Relaxed structures: Mn3Ga

Films of Mn3Ga with (10-10) faces were cut to different thicknesses. Each has the bulk's composition, and bare surfaces. The in-plane lattice was held at the bulk's, and all atoms relaxed.

The (10-10) surface of Mn3Ga (P63/mmc), 4.4 Å film, spin-polarized, not the ground state, relaxed in PBEsol (doubtful):
8
Lattice="5.0627 0 0 0 4.0852 0 0 0 15.9227" pbc="T T F"
Ga 0 3.064 6.346
Mn 2.531 3.064 6.898
Mn 1.211 1.021 7.113
Mn 3.851 1.021 7.113
Mn 1.211 3.064 8.809
Mn 3.851 3.064 8.809
Mn 2.531 1.021 9.025
Ga 0 1.021 9.576

The (10-10) surface of Mn3Ga (P63/mmc), 8.8 Å film, spin-polarized, not the ground state, relaxed in PBEsol (doubtful):
16
Lattice="5.0627 0 0 0 4.0852 0 0 0 20.3068" pbc="T T F"
Ga 0 3.064 6.39
Mn 2.531 3.064 6.577
Mn 1.288 1.021 7.23
Mn 3.774 1.021 7.23
Mn 1.321 3.064 8.656
Mn 3.742 3.064 8.656
Ga 0 1.021 9.421
Mn 2.531 1.021 9.367
Mn 0 3.064 10.939
Ga 2.531 3.064 10.886
Mn 1.21 1.021 11.65
Mn 3.852 1.021 11.65
Mn 1.243 3.064 13.077
Mn 3.82 3.064 13.077
Mn 0 1.021 13.73
Ga 2.531 1.021 13.917

The (10-10) surface of Mn3Ga (P63/mmc), 13.2 Å film, spin-polarized, not the ground state, relaxed in PBEsol (doubtful):
24
Lattice="5.0627 0 0 0 4.0852 0 0 0 24.6908" pbc="T T F"
Ga 0 3.064 6.376
Mn 2.531 3.064 6.563
Mn 1.292 1.021 7.206
Mn 3.771 1.021 7.206
Mn 1.316 3.064 8.655
Mn 3.746 3.064 8.655
Mn 2.531 1.021 9.322
Ga 0 1.021 9.381
Mn 0 3.064 10.911
Ga 2.531 3.064 10.898
Mn 1.218 1.021 11.595
Mn 3.845 1.021 11.595
Mn 1.218 3.064 13.096
Mn 3.845 3.064 13.096
Mn 0 1.021 13.78
Ga 2.531 1.021 13.793
Ga 0 3.064 15.31
Mn 2.531 3.064 15.368
Mn 1.316 1.021 16.036
Mn 3.746 1.021 16.036
Mn 1.292 3.064 17.485
Mn 3.771 3.064 17.485
Mn 2.531 1.021 18.128
Ga 0 1.021 18.315
